Relaxed structures: Hf4NbN5

Films of Hf4NbN5 with (001) faces were cut to different thicknesses. Each has the bulk's composition, and bare surfaces. The in-plane lattice was held at the bulk's, and all atoms relaxed.

Hf4NbN5 (I4/m), relaxed in PBEsol:
{"group": "I4/m", "cell": {"a": 7.084, "c": 4.481}, "sites": [["Hf", "8h", 0.1062, 0.7001, 0.5], ["N", "2b", 0, 0, 0.5], ["N", "8h", 0.1011, 0.6935, 0], ["Nb", "2a", 0, 0, 0]]}

The (001) surface of Hf4NbN5 (I4/m), 4.5 Å film, relaxed in r2SCAN:
20
Lattice="7.1279 0 0 0 7.1279 0 0 0 15.2403" pbc="T T F"
N 0 0 6.144
Hf 2.081 0.696 6.547
N 4.283 1.395 6.55
Hf 6.432 2.081 6.547
N 1.395 2.845 6.55
N 5.733 4.283 6.55
Hf 0.696 5.047 6.547
N 2.845 5.733 6.55
Hf 5.047 6.432 6.547
Nb 3.564 3.564 6.746
Nb 0 0 8.494
N 2.169 0.719 8.69
Hf 4.26 1.483 8.693
N 6.409 2.169 8.69
Hf 1.483 2.868 8.693
Hf 5.645 4.26 8.693
N 0.719 4.959 8.69
Hf 2.868 5.645 8.693
N 4.959 6.409 8.69
N 3.564 3.564 9.097

The (001) surface of Hf4NbN5 (I4/m), 4.5 Å film, relaxed in PBEsol:
20
Lattice="7.0841 0 0 0 7.0841 0 0 0 15.2403" pbc="T T F"
N 0 0 6.202
N 4.255 1.402 6.543
N 1.402 2.829 6.543
N 5.682 4.255 6.543
N 2.829 5.682 6.543
Hf 2.082 0.698 6.55
Hf 6.386 2.082 6.55
Hf 0.698 5.002 6.55
Hf 5.002 6.386 6.55
Nb 3.542 3.542 6.737
Nb 0 0 8.504
N 2.14 0.713 8.697
Hf 4.24 1.46 8.69
N 6.371 2.14 8.697
Hf 1.46 2.844 8.69
Hf 5.624 4.24 8.69
N 0.713 4.944 8.697
Hf 2.844 5.624 8.69
N 4.944 6.371 8.697
N 3.542 3.542 9.039

The (001) surface of Hf4NbN5 (I4/m), 6.7 Å film, relaxed in r2SCAN:
30
Lattice="7.1279 0 0 0 7.1279 0 0 0 17.4807" pbc="T T F"
N 0 0 6.358
N 4.28 1.384 6.4
N 1.384 2.848 6.4
N 5.744 4.28 6.4
N 2.848 5.744 6.4
Hf 2.14 0.757 6.611
Hf 6.371 2.14 6.611
Hf 0.757 4.988 6.611
Hf 4.988 6.371 6.611
Nb 3.564 3.564 6.727
Nb 0 0 8.74
N 2.2 0.712 8.74
Hf 4.334 1.418 8.74
N 6.416 2.2 8.74
Hf 1.418 2.794 8.74
N 3.564 3.564 8.74
Hf 5.71 4.334 8.74
N 0.712 4.928 8.74
Hf 2.794 5.71 8.74
N 4.928 6.416 8.74
Nb 3.564 3.564 10.753
Hf 2.14 0.757 10.87
Hf 6.371 2.14 10.87
Hf 0.757 4.988 10.87
Hf 4.988 6.371 10.87
N 0 0 11.123
N 4.28 1.384 11.081
N 1.384 2.848 11.081
N 5.744 4.28 11.081
N 2.848 5.744 11.081

The (001) surface of Hf4NbN5 (I4/m), 6.7 Å film, relaxed in PBEsol:
30
Lattice="7.0841 0 0 0 7.0841 0 0 0 17.4807" pbc="T T F"
N 0 0 6.386
N 4.253 1.394 6.408
N 1.394 2.831 6.408
N 5.69 4.253 6.408
N 2.831 5.69 6.408
Hf 2.129 0.744 6.62
Hf 6.34 2.129 6.62
Hf 0.744 4.955 6.62
Hf 4.955 6.34 6.62
Nb 3.542 3.542 6.733
Nb 0 0 8.74
N 2.164 0.707 8.74
Hf 4.294 1.408 8.74
N 6.377 2.164 8.74
Hf 1.408 2.79 8.74
N 3.542 3.542 8.74
Hf 5.676 4.294 8.74
N 0.707 4.92 8.74
Hf 2.79 5.676 8.74
N 4.92 6.377 8.74
Nb 3.542 3.542 10.748
Hf 2.129 0.744 10.86
Hf 6.34 2.129 10.86
Hf 0.744 4.955 10.86
Hf 4.955 6.34 10.86
N 0 0 11.094
N 4.253 1.394 11.073
N 1.394 2.831 11.073
N 5.69 4.253 11.073
N 2.831 5.69 11.073

The (001) surface of Hf4NbN5 (I4/m), 9.0 Å film, relaxed in r2SCAN:
40
Lattice="7.1279 0 0 0 7.1279 0 0 0 19.721" pbc="T T F"
N 0 0 6.23
N 4.282 1.382 6.42
N 1.382 2.846 6.42
N 5.745 4.282 6.42
N 2.846 5.745 6.42
Hf 2.122 0.739 6.561
Hf 6.389 2.122 6.561
Hf 0.739 5.006 6.561
Hf 5.006 6.389 6.561
Nb 3.564 3.564 6.674
Nb 0 0 8.586
N 2.197 0.72 8.728
Hf 4.306 1.448 8.711
N 6.408 2.197 8.728
Hf 1.448 2.822 8.711
Hf 5.68 4.306 8.711
N 0.72 4.931 8.728
Hf 2.822 5.68 8.711
N 4.931 6.408 8.728
N 3.564 3.564 8.858
N 0 0 10.863
Hf 2.116 0.742 11.01
N 4.284 1.367 10.993
Hf 6.386 2.116 11.01
N 1.367 2.844 10.993
N 5.761 4.284 10.993
Hf 0.742 5.012 11.01
N 2.844 5.761 10.993
Hf 5.012 6.386 11.01
Nb 3.564 3.564 11.135
Nb 0 0 13.047
Hf 4.303 1.442 13.16
Hf 1.442 2.825 13.16
Hf 5.686 4.303 13.16
Hf 2.825 5.686 13.16
N 2.182 0.718 13.301
N 6.41 2.182 13.301
N 0.718 4.946 13.301
N 4.946 6.41 13.301
N 3.564 3.564 13.491

The (001) surface of Hf4NbN5 (I4/m), 9.0 Å film, relaxed in PBEsol:
40
Lattice="7.0841 0 0 0 7.0841 0 0 0 19.721" pbc="T T F"
N 0 0 6.382
N 4.256 1.395 6.445
N 1.395 2.828 6.445
N 5.689 4.256 6.445
N 2.828 5.689 6.445
Hf 2.131 0.743 6.594
Hf 6.341 2.131 6.594
Hf 0.743 4.954 6.594
Hf 4.954 6.341 6.594
Nb 3.542 3.542 6.698
Nb 0 0 8.694
N 2.169 0.713 8.719
N 6.371 2.169 8.719
N 0.713 4.915 8.719
N 4.915 6.371 8.719
Hf 4.289 1.42 8.751
Hf 1.42 2.795 8.751
N 3.542 3.542 8.794
Hf 5.664 4.289 8.751
Hf 2.795 5.664 8.751
N 0 0 10.927
Hf 2.122 0.747 10.97
N 4.255 1.373 11.002
Hf 6.337 2.122 10.97
N 1.373 2.829 11.002
Nb 3.542 3.542 11.027
N 5.711 4.255 11.002
Hf 0.747 4.962 10.97
N 2.829 5.711 11.002
Hf 4.962 6.337 10.97
Nb 0 0 13.023
Hf 4.285 1.411 13.127
Hf 1.411 2.799 13.127
Hf 5.673 4.285 13.127
Hf 2.799 5.673 13.127
N 2.147 0.714 13.276
N 6.37 2.147 13.276
N 3.542 3.542 13.339
N 0.714 4.937 13.276
N 4.937 6.37 13.276
